Relaxed structures: C15H7Cl2N4O2

Hydrostatic pressure was applied to C15H7Cl2N4O2. The atoms and the lattice relaxed at each pressure.

C15H7Cl2N4O2 (P21/c), relaxed in rVV10:
{"group": "P2_1/c", "cell": {"a": 6.673, "b": 10.072, "c": 20.751, "beta": 103.13}, "sites": [["C", "4e", 0.0412, 0.6218, 0.6641], ["C", "4e", 0.1002, 0.5046, 0.2548], ["C", "4e", 0.1565, 0.6354, 0.9501], ["C", "4e", 0.162, 0.0111, 0.4489], ["C", "4e", 0.2486, 0.7077, 0.0048], ["C", "4e", 0.2578, 0.5733, 0.2363], ["C", "4e", 0.2811, 0.0738, 0.5091], ["C", "4e", 0.2835, 0.2144, 0.5094], ["C", "4e", 0.3057, 0.0294, 0.8625], ["C", "4e", 0.3602, 0.6449, 0.0669], ["C", "4e", 0.3781, 0.0002, 0.565], ["C", "4e", 0.3858, 0.1569, 0.2349], ["C", "4e", 0.4443, 0.5909, 0.2828], ["C", "4e", 0.4673, 0.5397, 0.3469], ["C", "4e", 0.4865, 0.0617, 0.6242], ["Cl", "4e", 0.0206, 0.7102, 0.8788], ["Cl", "4e", 0.2372, 0.6216, 0.5056], ["H", "4e", 0.0183, 0.2201, 0.8533], ["H", "4e", 0.0467, 0.5132, 0.7793], ["H", "4e", 0.0885, 0.5697, 0.6236], ["H", "4e", 0.1701, 0.6303, 0.7072], ["H", "4e", 0.2354, 0.6103, 0.1861], ["H", "4e", 0.3146, 0.0742, 0.9107], ["H", "4e", 0.3922, 0.0532, 0.1152], ["N", "4e", 0.1261, 0.0454, 0.8169], ["N", "4e", 0.2415, 0.2062, 0.2473], ["N", "4e", 0.2799, 0.1697, 0.009], ["N", "4e", 0.4219, 0.6075, 0.826], ["O", "4e", 0.067, 0.0768, 0.4002], ["O", "4e", 0.4322, 0.7111, 0.1178]]}

C15H7Cl2N4O2 (P21/c), at 0.5 GPa, relaxed in r2SCAN+D3(BJ):
{"group": "P2_1/c", "cell": {"a": 6.56, "b": 10.009, "c": 20.59, "beta": 102.89}, "sites": [["C", "4e", 0.0399, 0.6201, 0.6632], ["C", "4e", 0.0998, 0.5053, 0.2549], ["C", "4e", 0.156, 0.6364, 0.9496], ["C", "4e", 0.1616, 0.0102, 0.4485], ["C", "4e", 0.2492, 0.7087, 0.0041], ["C", "4e", 0.2576, 0.5745, 0.2358], ["C", "4e", 0.2815, 0.0729, 0.5087], ["C", "4e", 0.2822, 0.2135, 0.5088], ["C", "4e", 0.3082, 0.0272, 0.8623], ["C", "4e", 0.3622, 0.6459, 0.0662], ["C", "4e", 0.3792, 0.5008, 0.0644], ["C", "4e", 0.3836, 0.1595, 0.2363], ["C", "4e", 0.4456, 0.5931, 0.2819], ["C", "4e", 0.4703, 0.5426, 0.3463], ["C", "4e", 0.4869, 0.0604, 0.6238], ["Cl", "4e", 0.0189, 0.7105, 0.8788], ["Cl", "4e", 0.2385, 0.6216, 0.505], ["H", "4e", 0.0209, 0.218, 0.8543], ["H", "4e", 0.0487, 0.5137, 0.7788], ["H", "4e", 0.0866, 0.5677, 0.6225], ["H", "4e", 0.1705, 0.6292, 0.7058], ["H", "4e", 0.2344, 0.6109, 0.1854], ["H", "4e", 0.3179, 0.0723, 0.9105], ["H", "4e", 0.3877, 0.0569, 0.1162], ["N", "4e", 0.1273, 0.0437, 0.8171], ["N", "4e", 0.2394, 0.209, 0.2495], ["N", "4e", 0.277, 0.1709, 0.0081], ["N", "4e", 0.4223, 0.6056, 0.8262], ["O", "4e", 0.0662, 0.0755, 0.4002], ["O", "4e", 0.4349, 0.712, 0.1166]]}

C15H7Cl2N4O2 (P21/c), at 0.5 GPa, relaxed in rVV10:
{"group": "P2_1/c", "cell": {"a": 6.595, "b": 10.022, "c": 20.561, "beta": 102.71}, "sites": [["C", "4e", 0.0452, 0.621, 0.6631], ["C", "4e", 0.097, 0.5072, 0.2552], ["C", "4e", 0.1559, 0.6361, 0.9495], ["C", "4e", 0.1614, 0.0111, 0.4487], ["C", "4e", 0.2476, 0.7092, 0.0043], ["C", "4e", 0.2557, 0.577, 0.2364], ["C", "4e", 0.2805, 0.0736, 0.5094], ["C", "4e", 0.2828, 0.2148, 0.51], ["C", "4e", 0.3052, 0.0288, 0.863], ["C", "4e", 0.3599, 0.6467, 0.0669], ["C", "4e", 0.3776, 0.5009, 0.0654], ["C", "4e", 0.3849, 0.1608, 0.2356], ["C", "4e", 0.4442, 0.5941, 0.2827], ["C", "4e", 0.468, 0.5413, 0.3471], ["C", "4e", 0.4863, 0.0603, 0.6252], ["Cl", "4e", 0.0198, 0.7108, 0.8775], ["Cl", "4e", 0.2362, 0.6194, 0.5049], ["H", "4e", 0.0153, 0.2194, 0.8548], ["H", "4e", 0.0513, 0.5106, 0.779], ["H", "4e", 0.0941, 0.5683, 0.6225], ["H", "4e", 0.1746, 0.6303, 0.7064], ["H", "4e", 0.2331, 0.615, 0.1859], ["H", "4e", 0.3148, 0.0752, 0.9113], ["H", "4e", 0.3899, 0.0542, 0.1151], ["N", "4e", 0.1236, 0.0438, 0.8175], ["N", "4e", 0.24, 0.2106, 0.2489], ["N", "4e", 0.2795, 0.1688, 0.0096], ["N", "4e", 0.4211, 0.6056, 0.8247], ["O", "4e", 0.0664, 0.0776, 0.3999], ["O", "4e", 0.4324, 0.7139, 0.1178]]}

C15H7Cl2N4O2 (P21/c), at 0.5 GPa, relaxed in r2SCAN+D4:
{"group": "P2_1/c", "cell": {"a": 6.575, "b": 10.02, "c": 20.655, "beta": 103.05}, "sites": [["C", "4e", 0.0379, 0.6202, 0.6632], ["C", "4e", 0.1009, 0.5046, 0.255], ["C", "4e", 0.1559, 0.6363, 0.9498], ["C", "4e", 0.1616, 0.0102, 0.4486], ["C", "4e", 0.2494, 0.7083, 0.0043], ["C", "4e", 0.2583, 0.5736, 0.2358], ["C", "4e", 0.2817, 0.0729, 0.5086], ["C", "4e", 0.2825, 0.2133, 0.5087], ["C", "4e", 0.3093, 0.0268, 0.8622], ["C", "4e", 0.3625, 0.6455, 0.0662], ["C", "4e", 0.3795, 0.5006, 0.0642], ["C", "4e", 0.3836, 0.1588, 0.2363], ["C", "4e", 0.446, 0.5927, 0.2819], ["C", "4e", 0.471, 0.5428, 0.3462], ["C", "4e", 0.4872, 0.0608, 0.6235], ["Cl", "4e", 0.0185, 0.7104, 0.8792], ["Cl", "4e", 0.2386, 0.6221, 0.5052], ["H", "4e", 0.0228, 0.218, 0.8541], ["H", "4e", 0.0473, 0.5146, 0.7787], ["H", "4e", 0.084, 0.568, 0.6226], ["H", "4e", 0.1689, 0.6291, 0.7057], ["H", "4e", 0.2347, 0.6096, 0.1855], ["H", "4e", 0.3192, 0.0714, 0.9104], ["H", "4e", 0.3872, 0.0574, 0.1163], ["N", "4e", 0.1287, 0.0439, 0.8171], ["N", "4e", 0.2395, 0.2082, 0.2493], ["N", "4e", 0.2774, 0.1712, 0.0079], ["N", "4e", 0.4221, 0.606, 0.8266], ["O", "4e", 0.066, 0.0753, 0.4004], ["O", "4e", 0.4351, 0.7114, 0.1165]]}

C15H7Cl2N4O2 (P21/c), at 1 GPa, relaxed in r2SCAN+D3(BJ):
{"group": "P2_1/c", "cell": {"a": 6.471, "b": 9.961, "c": 20.489, "beta": 102.7}, "sites": [["C", "4e", 0.0426, 0.6204, 0.6614], ["C", "4e", 0.0965, 0.5049, 0.2555], ["C", "4e", 0.1555, 0.6376, 0.9493], ["C", "4e", 0.1609, 0.0097, 0.4482], ["C", "4e", 0.249, 0.7102, 0.0041], ["C", "4e", 0.2552, 0.5749, 0.2357], ["C", "4e", 0.2805, 0.0726, 0.5087], ["C", "4e", 0.281, 0.2138, 0.5088], ["C", "4e", 0.3087, 0.0253, 0.8631], ["C", "4e", 0.3621, 0.6471, 0.0665], ["C", "4e", 0.3789, 0.5013, 0.0647], ["C", "4e", 0.3825, 0.162, 0.2373], ["C", "4e", 0.4455, 0.5951, 0.2816], ["C", "4e", 0.4718, 0.5453, 0.3465], ["C", "4e", 0.4866, 0.0602, 0.6245], ["Cl", "4e", 0.018, 0.7121, 0.878], ["Cl", "4e", 0.2386, 0.6194, 0.5049], ["H", "4e", 0.0193, 0.2192, 0.8551], ["H", "4e", 0.0535, 0.5157, 0.7781], ["H", "4e", 0.087, 0.569, 0.6197], ["H", "4e", 0.1769, 0.6283, 0.7036], ["H", "4e", 0.2308, 0.6106, 0.185], ["H", "4e", 0.3195, 0.0701, 0.9117], ["H", "4e", 0.3843, 0.0609, 0.1161], ["N", "4e", 0.1254, 0.0432, 0.8181], ["N", "4e", 0.2367, 0.2115, 0.251], ["N", "4e", 0.2754, 0.1701, 0.008], ["N", "4e", 0.4221, 0.6054, 0.8253], ["O", "4e", 0.0655, 0.0753, 0.3996], ["O", "4e", 0.4353, 0.7136, 0.1171]]}

C15H7Cl2N4O2 (P21/c), at 1 GPa, relaxed in rVV10:
{"group": "P2_1/c", "cell": {"a": 6.502, "b": 9.983, "c": 20.488, "beta": 102.62}, "sites": [["C", "4e", 0.0471, 0.6221, 0.6617], ["C", "4e", 0.0942, 0.5057, 0.2554], ["C", "4e", 0.1561, 0.6377, 0.9492], ["C", "4e", 0.1611, 0.01, 0.4484], ["C", "4e", 0.2488, 0.7106, 0.0044], ["C", "4e", 0.2538, 0.5763, 0.236], ["C", "4e", 0.2794, 0.0732, 0.5094], ["C", "4e", 0.2806, 0.2148, 0.5098], ["C", "4e", 0.3062, 0.0271, 0.8637], ["C", "4e", 0.3611, 0.6476, 0.0672], ["C", "4e", 0.3775, 0.5012, 0.0657], ["C", "4e", 0.3831, 0.1626, 0.2365], ["C", "4e", 0.4445, 0.5955, 0.2823], ["C", "4e", 0.4699, 0.544, 0.3472], ["C", "4e", 0.4859, 0.0606, 0.6257], ["Cl", "4e", 0.0197, 0.7128, 0.8771], ["Cl", "4e", 0.2379, 0.6175, 0.505], ["H", "4e", 0.0155, 0.2209, 0.8557], ["H", "4e", 0.0557, 0.5141, 0.7786], ["H", "4e", 0.0951, 0.5699, 0.6204], ["H", "4e", 0.1797, 0.6312, 0.7046], ["H", "4e", 0.2299, 0.6132, 0.1852], ["H", "4e", 0.3169, 0.0729, 0.9124], ["H", "4e", 0.3861, 0.0587, 0.1151], ["N", "4e", 0.1224, 0.0441, 0.8183], ["N", "4e", 0.236, 0.2121, 0.2501], ["N", "4e", 0.2761, 0.1683, 0.0092], ["N", "4e", 0.4212, 0.606, 0.8238], ["O", "4e", 0.0654, 0.0766, 0.3993], ["O", "4e", 0.4352, 0.7148, 0.1183]]}

C15H7Cl2N4O2 (P21/c), at 1 GPa, relaxed in r2SCAN+D4:
{"group": "P2_1/c", "cell": {"a": 6.488, "b": 9.972, "c": 20.531, "beta": 102.8}, "sites": [["C", "4e", 0.0409, 0.6205, 0.6616], ["C", "4e", 0.0976, 0.5046, 0.2555], ["C", "4e", 0.1554, 0.6375, 0.9494], ["C", "4e", 0.1608, 0.0096, 0.4482], ["C", "4e", 0.249, 0.7099, 0.0041], ["C", "4e", 0.2558, 0.5745, 0.2357], ["C", "4e", 0.2806, 0.0725, 0.5086], ["C", "4e", 0.2812, 0.2135, 0.5087], ["C", "4e", 0.3094, 0.0252, 0.863], ["C", "4e", 0.3621, 0.6468, 0.0664], ["C", "4e", 0.379, 0.5013, 0.0645], ["C", "4e", 0.3827, 0.1615, 0.2372], ["C", "4e", 0.4458, 0.5948, 0.2816], ["C", "4e", 0.4721, 0.5452, 0.3464], ["C", "4e", 0.4867, 0.0602, 0.6242], ["Cl", "4e", 0.0179, 0.7119, 0.8783], ["Cl", "4e", 0.2384, 0.6199, 0.505], ["H", "4e", 0.0207, 0.2193, 0.8547], ["H", "4e", 0.0521, 0.516, 0.778], ["H", "4e", 0.0847, 0.5694, 0.6198], ["H", "4e", 0.1752, 0.6281, 0.7036], ["H", "4e", 0.2313, 0.61, 0.1851], ["H", "4e", 0.3203, 0.0697, 0.9116], ["H", "4e", 0.3843, 0.0608, 0.1162], ["N", "4e", 0.1266, 0.0432, 0.818], ["N", "4e", 0.2371, 0.211, 0.2508], ["N", "4e", 0.2757, 0.1705, 0.0078], ["N", "4e", 0.4221, 0.6054, 0.8257], ["O", "4e", 0.0653, 0.075, 0.3997], ["O", "4e", 0.4352, 0.7132, 0.1169]]}

C15H7Cl2N4O2 (P21/c), at 1 GPa, relaxed in HSE06+D3(BJ):
{"group": "P2_1/c", "cell": {"a": 6.516, "b": 9.972, "c": 20.543, "beta": 103.09}, "sites": [["C", "4e", 0.0398, 0.6202, 0.662], ["C", "4e", 0.0981, 0.5041, 0.2558], ["C", "4e", 0.1575, 0.6349, 0.9494], ["C", "4e", 0.1648, 0.0123, 0.4482], ["C", "4e", 0.2506, 0.7072, 0.0039], ["C", "4e", 0.2556, 0.5736, 0.2362], ["C", "4e", 0.2854, 0.2157, 0.5089], ["C", "4e", 0.2868, 0.0745, 0.5083], ["C", "4e", 0.308, 0.0252, 0.8633], ["C", "4e", 0.3662, 0.6443, 0.066], ["C", "4e", 0.3844, 0.1606, 0.2362], ["C", "4e", 0.3851, 0.0007, 0.564], ["C", "4e", 0.4442, 0.5938, 0.2823], ["C", "4e", 0.4701, 0.5448, 0.347], ["C", "4e", 0.4912, 0.0619, 0.6242], ["Cl", "4e", 0.0179, 0.709, 0.8789], ["Cl", "4e", 0.2367, 0.6233, 0.505], ["H", "4e", 0.021, 0.2192, 0.8544], ["H", "4e", 0.0513, 0.516, 0.778], ["H", "4e", 0.0845, 0.5694, 0.6205], ["H", "4e", 0.1735, 0.6279, 0.7043], ["H", "4e", 0.2309, 0.6089, 0.1855], ["H", "4e", 0.3189, 0.0691, 0.9119], ["H", "4e", 0.387, 0.0605, 0.1154], ["N", "4e", 0.1266, 0.0434, 0.8181], ["N", "4e", 0.2398, 0.2099, 0.2493], ["N", "4e", 0.2786, 0.1689, 0.0087], ["N", "4e", 0.4204, 0.6068, 0.8256], ["O", "4e", 0.0679, 0.0773, 0.4002], ["O", "4e", 0.4376, 0.7105, 0.1163]]}

C15H7Cl2N4O2 (P21/c), at 2 GPa, relaxed in r2SCAN+D3(BJ):
{"group": "P2_1/c", "cell": {"a": 6.349, "b": 9.896, "c": 20.249, "beta": 102.29}, "sites": [["C", "4e", 0.0454, 0.6203, 0.6596], ["C", "4e", 0.0938, 0.5069, 0.256], ["C", "4e", 0.1554, 0.6388, 0.9484], ["C", "4e", 0.1604, 0.0093, 0.4475], ["C", "4e", 0.2491, 0.712, 0.0036], ["C", "4e", 0.254, 0.5784, 0.2356], ["C", "4e", 0.279, 0.2142, 0.509], ["C", "4e", 0.2793, 0.0724, 0.5089], ["C", "4e", 0.3111, 0.0237, 0.8642], ["C", "4e", 0.3627, 0.6488, 0.0667], ["C", "4e", 0.3782, 0.5021, 0.0653], ["C", "4e", 0.3782, 0.1664, 0.2383], ["C", "4e", 0.4476, 0.5991, 0.2815], ["C", "4e", 0.4759, 0.5483, 0.347], ["C", "4e", 0.4857, 0.0595, 0.6259], ["Cl", "4e", 0.0176, 0.7134, 0.8763], ["Cl", "4e", 0.2388, 0.6166, 0.5042], ["H", "4e", 0.0197, 0.2187, 0.8579], ["H", "4e", 0.0584, 0.5147, 0.7776], ["H", "4e", 0.0933, 0.5676, 0.6181], ["H", "4e", 0.1806, 0.6305, 0.7023], ["H", "4e", 0.2285, 0.6147, 0.1845], ["H", "4e", 0.3232, 0.0698, 0.9131], ["H", "4e", 0.3775, 0.0644, 0.1158], ["N", "4e", 0.1246, 0.0419, 0.8192], ["N", "4e", 0.23, 0.2157, 0.2529], ["N", "4e", 0.2726, 0.169, 0.0079], ["N", "4e", 0.4222, 0.6044, 0.8233], ["O", "4e", 0.0651, 0.0754, 0.3984], ["O", "4e", 0.4374, 0.7162, 0.1175]]}

C15H7Cl2N4O2 (P21/c), at 2 GPa, relaxed in rVV10:
{"group": "P2_1/c", "cell": {"a": 6.378, "b": 9.918, "c": 20.281, "beta": 102.28}, "sites": [["C", "4e", 0.0487, 0.6213, 0.6597], ["C", "4e", 0.0921, 0.5076, 0.256], ["C", "4e", 0.1559, 0.6388, 0.9485], ["C", "4e", 0.1609, 0.0096, 0.4478], ["C", "4e", 0.2487, 0.7124, 0.004], ["C", "4e", 0.253, 0.5796, 0.2359], ["C", "4e", 0.2784, 0.0729, 0.5097], ["C", "4e", 0.2792, 0.2152, 0.51], ["C", "4e", 0.3098, 0.0247, 0.8646], ["C", "4e", 0.3619, 0.6492, 0.0674], ["C", "4e", 0.3771, 0.5019, 0.0663], ["C", "4e", 0.3788, 0.1674, 0.238], ["C", "4e", 0.4473, 0.5997, 0.2819], ["C", "4e", 0.4751, 0.5478, 0.3474], ["C", "4e", 0.4855, 0.06, 0.627], ["Cl", "4e", 0.0189, 0.7141, 0.8756], ["Cl", "4e", 0.2377, 0.6151, 0.5045], ["H", "4e", 0.0167, 0.22, 0.8583], ["H", "4e", 0.0602, 0.5137, 0.778], ["H", "4e", 0.0987, 0.5683, 0.6183], ["H", "4e", 0.1832, 0.632, 0.7029], ["H", "4e", 0.2276, 0.6168, 0.1846], ["H", "4e", 0.3221, 0.0714, 0.9137], ["H", "4e", 0.3781, 0.0632, 0.115], ["N", "4e", 0.1224, 0.0424, 0.8194], ["N", "4e", 0.2295, 0.2167, 0.2525], ["N", "4e", 0.2738, 0.1672, 0.0092], ["N", "4e", 0.4211, 0.6052, 0.822], ["O", "4e", 0.0657, 0.077, 0.3983], ["O", "4e", 0.4377, 0.7173, 0.1187]]}

C15H7Cl2N4O2 (P21/c), at 2 GPa, relaxed in r2SCAN+D4:
{"group": "P2_1/c", "cell": {"a": 6.356, "b": 9.9, "c": 20.289, "beta": 102.34}, "sites": [["C", "4e", 0.0443, 0.6202, 0.6597], ["C", "4e", 0.0946, 0.5067, 0.2561], ["C", "4e", 0.1553, 0.6387, 0.9485], ["C", "4e", 0.1603, 0.0093, 0.4476], ["C", "4e", 0.249, 0.7117, 0.0037], ["C", "4e", 0.2545, 0.5781, 0.2357], ["C", "4e", 0.2793, 0.2141, 0.509], ["C", "4e", 0.2794, 0.0724, 0.5089], ["C", "4e", 0.3117, 0.0235, 0.8641], ["C", "4e", 0.3626, 0.6486, 0.0667], ["C", "4e", 0.3783, 0.502, 0.0652], ["C", "4e", 0.3784, 0.1662, 0.2384], ["C", "4e", 0.448, 0.5989, 0.2816], ["C", "4e", 0.4763, 0.5484, 0.3469], ["C", "4e", 0.4858, 0.0596, 0.6256], ["Cl", "4e", 0.0174, 0.7132, 0.8766], ["Cl", "4e", 0.2388, 0.617, 0.5043], ["H", "4e", 0.0205, 0.2188, 0.8577], ["H", "4e", 0.0576, 0.515, 0.7774], ["H", "4e", 0.0914, 0.5677, 0.618], ["H", "4e", 0.1798, 0.6302, 0.7021], ["H", "4e", 0.2288, 0.6143, 0.1847], ["H", "4e", 0.324, 0.0694, 0.913], ["H", "4e", 0.3772, 0.0645, 0.1159], ["N", "4e", 0.1253, 0.0418, 0.8193], ["N", "4e", 0.2303, 0.2154, 0.2529], ["N", "4e", 0.2729, 0.1691, 0.0079], ["N", "4e", 0.4223, 0.6045, 0.8236], ["O", "4e", 0.065, 0.0755, 0.3986], ["O", "4e", 0.4371, 0.7159, 0.1174]]}
